Trigonal ScNbPTe2 from first principles

The starting structure is that of Zr2PTe2 (R-3m), with Zr replaced by equal parts of Sc and Nb in one ordered arrangement.

How was it computed?
VASP relaxed the cell in PBE+D3(BJ), with PBE PAW potentials (P, Sc_sv, Nb_sv, Te), a 450 eV cutoff, Gaussian smearing of 0.1 eV.

Computing times, on virtual CPUs of a shared server
Method | k-points | One run
PBE+D3(BJ) (VASP) | 11×11×11 | 4.3 min on 2 CPUs
One run is the wall time to compute the 5-atom cell from scratch, at fixed geometry with those k-points, plus any analysis of its bands, orbitals and charges, which differs between methods.

The density of states is a broadened average over interpolated bands, and can be 20% or more from the value at the Fermi level itself. The formation energy's elemental references include orthorhombic P.

Where are the atoms?
The crystal is trigonal (R3m). Its primitive cell in fractional coordinates:
a, b, c = 3.656, 3.656, 9.844 Å; α, β, γ = 100.7°, 100.7°, 60°
P 0.9982 0.9982 0.9946
Sc 0.3821 0.3821 0.1462
Nb 0.6177 0.6177 0.8532
Te 0.2192 0.2192 0.6576
Te 0.7828 0.7828 0.3483

What does the calculation predict?
Property | PBE+D3(BJ)
Formation energy (eV/atom) | −0.906
Volume per atom (Å³) | 22.26
Density of states at E_F (states/eV per atom) | 0.69

It has no band gap in PBE+D3(BJ), and the states at the Fermi level are mainly Nb d, Te p and Sc d.